Crystal record: Y2AuCd (Fm-3m)

Y2AuCd was built from Y2AuZn (Fm-3m) by replacing Zn by Cd.

How was it computed?
We optimised the atoms and lattice with plane-wave PBEsol in GPAW, keeping the symmetry. We then ran the hybrid HSE06 (VASP) on the result. For comparison we relaxed it with the machine-learned potential PET-MAD-S 1.6 and r2SCAN (VASP).

Computing times, on virtual CPUs of a shared AMD EPYC server
Method | k-points | One run
PBEsol (GPAW) | 9×9×9 | 71 s on 2 CPUs
r2SCAN (VASP) | 9×9×9 | not given
SCAN+rVV10 (VASP) | 9×9×9 | not given
HSE06 (VASP) | 8×8×8 | not given
PET-MAD-S 1.6 | n/a | under 1 s on 1 CPU
One run is the wall time to compute the 4-atom cell from scratch, at fixed geometry with those k-points, plus any analysis of its bands, orbitals and charges, which differs between methods. HSE06 (VASP) takes its exact exchange from every second k-point along each axis.

PBEsol: This metal's shear constants change too much with the k-mesh or smearing to give. The Fermi velocity is from interpolated bands, which at times puts it 10 to 20% too low. HSE06 tends to make a metal's bands too wide and its moments too large, so a GGA is often nearer to measurement. The density of states is a broadened average over interpolated bands, and can be 20% or more from the value at the Fermi level itself.

What does the calculation predict?
Property | Method and value
Formation energy (eV/atom) | PBEsol gives −0.608, PET-MAD-S 1.6 gives −0.618, r2SCAN gives −0.648
Volume per atom (Å³) | PBEsol gives 23.55, PET-MAD-S 1.6 gives 24.34, r2SCAN gives 24.41
Bulk modulus (GPa) | PBEsol gives 79, PET-MAD-S 1.6 gives 70, r2SCAN gives 77
Density of states at E_F (states/eV per atom) | PBEsol gives 0.79, HSE06 gives 0.50, r2SCAN gives 0.62
Highest phonon at Γ (cm⁻¹) | PBEsol gives 148, PET-MAD-S 1.6 gives 153, r2SCAN gives 148
Mean Fermi velocity (10⁵ m/s) | PBEsol gives 4.0, HSE06 gives 6.7, r2SCAN gives 4.9

It has no band gap in PBEsol. It has none in HSE06 either.

What is known of its stability?
At 0 K, PBEsol finds no imaginary vibration at the zone centre.

Where are the atoms?
Cubic, Fm-3m (No. 225), with a = 7.223 Å
Cd 4b (0, 0, 1/2)
Y 8c (1/4, 1/4, 1/4)
Au 4a (0, 0, 0)